Relaxed structures: Mo4SeTe7

The amount of Al in Mo4SeTe7 was varied, by putting it in place of one Mo atom (site 2 of 4) in cells of 24 and 12 atoms. In each cell the atoms and the lattice relaxed.

Mo4SeTe7 (Pm), relaxed in LDA (SIESTA):
{"group": "Pm", "cell": {"a": 6.017, "b": 3.475, "c": 13.753, "beta": 90.01}, "sites": [["Mo", "1a", 0.1659, 0, 0.7484], ["Mo", "1a", 0.8272, 0, 0.2544], ["Mo", "1b", 0.3401, 0.5, 0.2541], ["Mo", "1b", 0.667, 0.5, 0.7492], ["Se", "1b", 0.6673, 0.5, 0.3715], ["Te", "1a", 0.1658, 0, 0.1231], ["Te", "1a", 0.1663, 0, 0.3856], ["Te", "1a", 0.8317, 0, 0.6157], ["Te", "1a", 0.8337, 0, 0.8816], ["Te", "1b", 0.3326, 0.5, 0.8813], ["Te", "1b", 0.3344, 0.5, 0.6162], ["Te", "1b", 0.6681, 0.5, 0.1188]]}

Al substituting for Mo (site 2 of 4) in Mo4SeTe7 (Pm), 12.5% Al, relaxed in rev-vdW-DF2 (VASP):
24
Lattice="-6.0705 3.4889 0.0166 6.0705 3.4889 -0.0166 0.0474 3.4889 -14.1076" pbc="T T T"
Te -1.931 5.22 -12.363
Te -1.931 8.735 -12.363
Te -4.977 6.978 -12.308
Te 1.095 6.978 -12.321
Mo -0.951 3.489 -10.494
Mo -3.917 5.232 -10.497
Mo 2.153 5.235 -10.513
Mo -0.953 6.978 -10.513
Se -1.926 5.243 -8.897
Se 4.145 5.224 -8.914
Te 1.11 3.489 -8.694
Te 1.103 6.978 -8.687
Te -1.311 3.489 -5.703
Te 2.06 5.167 -5.35
Te -0.967 6.978 -5.369
Te -4.01 5.299 -5.334
Al 0.459 3.489 -3.574
Mo 4.161 5.279 -3.566
Mo 1.056 6.978 -3.566
Mo -1.909 5.188 -3.549
Te 2.07 1.805 -1.763
Te 5.124 3.489 -1.762
Te 2.07 5.173 -1.763
Te -1.254 3.489 -1.431

Al substituting for Mo (site 2 of 4) in Mo4SeTe7 (Pm), 12.5% Al, relaxed in LDA (SIESTA):
24
Lattice="-6.018 3.4615 0.0177 6.018 3.4615 -0.0177 0.05 3.4615 -13.88" pbc="T T T"
Te -1.913 5.179 -12.191
Te 1.087 6.923 -12.152
Te -1.913 8.668 -12.191
Te -4.932 6.923 -12.138
Mo -0.94 3.462 -10.324
Mo -3.883 5.191 -10.327
Mo 2.135 5.194 -10.345
Mo -0.942 6.923 -10.344
Se -1.906 5.202 -8.724
Se 4.112 5.183 -8.742
Te 1.103 3.462 -8.529
Te 1.095 6.923 -8.519
Te -1.286 3.462 -5.637
Te 2.036 5.128 -5.286
Te -3.982 5.256 -5.268
Te -0.966 6.923 -5.309
Al 0.48 3.462 -3.52
Mo -1.891 5.137 -3.49
Mo 4.127 5.247 -3.508
Mo 1.038 6.923 -3.507
Te 2.047 1.79 -1.71
Te 5.072 3.462 -1.704
Te 2.047 5.133 -1.71
Te -1.224 3.462 -1.384

Al substituting for Mo (site 2 of 4) in Mo4SeTe7 (Pm), 25% Al, relaxed in rev-vdW-DF2 (VASP):
12
Lattice="0 -3.5147 0 -6.0624 0 0.6552 1.7889 0 -14.6233" pbc="T T T"
Te -0.277 -1.757 -12.66
Te -3.312 0 -12.27
Mo 0.895 0 -10.911
Mo -2.066 -1.757 -10.597
Se 0.086 -1.757 -9.224
Te -2.914 0 -8.68
Te -4.112 -1.757 -5.436
Te -1.043 0 -4.908
Al -4.577 0 -3.318
Mo -2.434 -1.757 -3.219
Te -1.432 0 -1.408
Te -4.455 -1.757 -1.179

Al substituting for Mo (site 2 of 4) in Mo4SeTe7 (Pm), 25% Al, relaxed in LDA (SIESTA):
12
Lattice="0 -3.4819 0 -6.0065 0 0.6422 1.7639 0 -14.4116" pbc="T T T"
Te -0.278 -1.741 -12.515
Te -3.284 0 -12.129
Mo 0.883 0 -10.763
Mo -2.051 -1.741 -10.454
Se 0.083 -1.741 -9.073
Te -2.893 0 -8.541
Te -4.09 -1.741 -5.374
Te -1.039 0 -4.847
Al -4.55 0 -3.261
Mo -2.429 -1.741 -3.165
Te -1.394 0 -1.373
Te -4.412 -1.741 -1.122
